Trigonal MgSnAs2 from first principles

This crystal was built from MgGeN2 (P3m1; itself made from AlN by substitution) by replacing Ge by Sn, then replacing N by As.

The geometry is from PBE (VASP, 520 eV cutoff) under symmetry constraints. Values from the machine-learned potential SevenNet-l3i5 follow a separate relaxation.

Computing times, on virtual CPUs of a shared server
Method | k-points | One run
PBE (VASP) | 8×8×5 | not given
r2SCAN (GPAW) | 8×8×5 | 1.9 min on 6 CPUs
HSE06 (VASP) | 5×5×3 | not given
SevenNet-l3i5 | n/a | under 1 s on 1 CPU
One run is the wall time to compute the 4-atom cell from scratch, at fixed geometry with those k-points, plus any analysis of its bands, orbitals and charges, which differs between methods.

The crystal is trigonal (P3m1). Its primitive cell in fractional coordinates:
a, b, c = 4.336, 4.336, 7.045 Å; α, β, γ = 90°, 90°, 120°
As 0 0 0.8654
As 0.6667 0.3333 0.3946
Mg 0 0 0.4709
Sn 0.6667 0.3333 0.0291

Mg has 4 As at 2.56 to 2.78 Å; Sn has 4 As at 2.58 to 2.76 Å.

Property | Method and value
Formation energy (eV/atom) | PBE gives −0.256, SevenNet-l3i5 gives −0.278
Volume per atom (Å³) | PBE gives 28.68, SevenNet-l3i5 gives 28.46
Bulk modulus (GPa) | PBE gives 43, SevenNet-l3i5 gives 44
Highest TO phonon at Γ (cm⁻¹) | PBE gives 309, SevenNet-l3i5 gives 270

It has no band gap in PBE. Local-orbital PBE in the program CP2K has no result, as it failed a test of convergence.

At 0 K, PBE finds no imaginary vibration at the zone centre.